Relaxed structures: MgZn2O3

Biaxial strain was applied to MgZn2O3 in the (0001) plane. Positive strain is tensile. The atoms and the rest of the lattice relaxed, so that the only stress is the imposed one.

MgZn2O3 (R3), +0.8% biaxial strain in the (0001) plane, relaxed in PBEsol (VASP):
{"group": "R3", "cell": {"a": 5.678, "c": 15.397}, "sites": [["Mg", "3a", 0, 0, 0.1638], ["Mg", "3a", 0, 0, 0.8318], ["O", "3a", 0, 0, 0.2925], ["O", "3a", 0, 0, 0.6288], ["O", "3a", 0, 0, 0.961], ["O", "9b", 0.0005, 0.6667, 0.4618], ["Zn", "3a", 0, 0, 0.4987], ["Zn", "9b", 0.003, 0.6673, 0.9996]]}

MgZn2O3 (R3), +1.6% biaxial strain in the (0001) plane, relaxed in PBEsol (VASP):
{"group": "R3", "cell": {"a": 5.723, "c": 15.247}, "sites": [["Mg", "3a", 0, 0, 0.1628], ["Mg", "3a", 0, 0, 0.8311], ["O", "3a", 0, 0, 0.293], ["O", "3a", 0, 0, 0.6299], ["O", "3a", 0, 0, 0.962], ["O", "9b", 0.0006, 0.6671, 0.4625], ["Zn", "3a", 0, 0, 0.4981], ["Zn", "9b", 0.0032, 0.6672, 0.9987]]}

MgZn2O3 (R3), +2.4% biaxial strain in the (0001) plane, relaxed in PBEsol (VASP):
{"group": "R3", "cell": {"a": 5.768, "c": 15.083}, "sites": [["Mg", "3a", 0, 0, 0.1616], ["Mg", "3a", 0, 0, 0.8302], ["O", "3a", 0, 0, 0.2935], ["O", "3a", 0, 0, 0.6311], ["O", "3a", 0, 0, 0.963], ["O", "9b", 0.0002, 0.666, 0.13], ["Zn", "3a", 0, 0, 0.4976], ["Zn", "9b", 0.0036, 0.6671, 0.9979]]}

MgZn2O3 (R3), +2.4% biaxial strain in the (0001) plane, other dimensions held, relaxed in PBEsol (VASP):
{"group": "R3", "cell": {"a": 5.768, "c": 15.534}, "sites": [["Mg", "3a", 0, 0, 0.1636], ["Mg", "3a", 0, 0, 0.8316], ["O", "3a", 0, 0, 0.2928], ["O", "3a", 0, 0, 0.6289], ["O", "3a", 0, 0, 0.9614], ["O", "9b", 0.0005, 0.6671, 0.4618], ["Zn", "3a", 0, 0, 0.4984], ["Zn", "9b", 0.0029, 0.6672, 0.9994]]}
